Relaxed structures: Ge3Si

Shear strain was applied to Ge3Si between [0001] and [1-100]. The strain is the decrease of the right angle between them, in hundredths of a radian. Only the atoms relaxed in the strained cells.

Ge3Si (P63mc), +1.5% shear strain between [0001] and [1-100], relaxed in PBEsol (GPAW):
{"group": "Cm", "cell": {"a": 6.869, "b": 3.966, "c": 13.012, "beta": 90.86}, "sites": [["Ge", "2a", 0.0004, 0, 0.4045], ["Ge", "2a", 0.0005, 0, 0.9045], ["Ge", "2a", 0.1672, 0.5, 0.1581], ["Ge", "2a", 0.334, 0, 0.6581], ["Ge", "2a", 0.4994, 0.5, 0.0931], ["Ge", "2a", 0.4995, 0.5, 0.5931], ["Si", "2a", 0.1661, 0.5, 0.3443], ["Si", "2a", 0.3329, 0, 0.8443]]}

Ge3Si (P63mc), +3% shear strain between [0001] and [1-100], relaxed in PBEsol (GPAW):
{"group": "Cm", "cell": {"a": 6.869, "b": 3.966, "c": 13.013, "beta": 91.72}, "sites": [["Ge", "2a", 0.0007, 0, 0.4045], ["Ge", "2a", 0.0011, 0, 0.9045], ["Ge", "2a", 0.1676, 0.5, 0.1581], ["Ge", "2a", 0.3348, 0, 0.6581], ["Ge", "2a", 0.4987, 0.5, 0.0931], ["Ge", "2a", 0.4991, 0.5, 0.5931], ["Si", "2a", 0.1654, 0.5, 0.3443], ["Si", "2a", 0.3326, 0, 0.8443]]}

Ge3Si (P63mc), +4.5% shear strain between [0001] and [1-100], relaxed in PBEsol (GPAW):
{"group": "Cm", "cell": {"a": 6.87, "b": 3.966, "c": 13.015, "beta": 92.58}, "sites": [["Ge", "2a", 0.0009, 0, 0.4045], ["Ge", "2a", 0.0018, 0, 0.9045], ["Ge", "2a", 0.1678, 0.5, 0.1582], ["Ge", "2a", 0.3358, 0, 0.6582], ["Ge", "2a", 0.4979, 0.5, 0.0931], ["Ge", "2a", 0.4989, 0.5, 0.5931], ["Si", "2a", 0.1645, 0.5, 0.3442], ["Si", "2a", 0.3324, 0, 0.8442]]}

Ge3Si (P63mc), +4.5% shear strain between [0001] and [1-100], relaxed in r2SCAN (GPAW):
{"group": "Cm", "cell": {"a": 6.867, "b": 3.963, "c": 13.021, "beta": 92.58}, "sites": [["Ge", "2a", 0.0007, 0, 0.4047], ["Ge", "2a", 0.0016, 0, 0.9047], ["Ge", "2a", 0.1677, 0.5, 0.1581], ["Ge", "2a", 0.3357, 0, 0.6581], ["Ge", "2a", 0.4981, 0.5, 0.0931], ["Ge", "2a", 0.4991, 0.5, 0.5931], ["Si", "2a", 0.1646, 0.5, 0.3441], ["Si", "2a", 0.3324, 0, 0.8441]]}
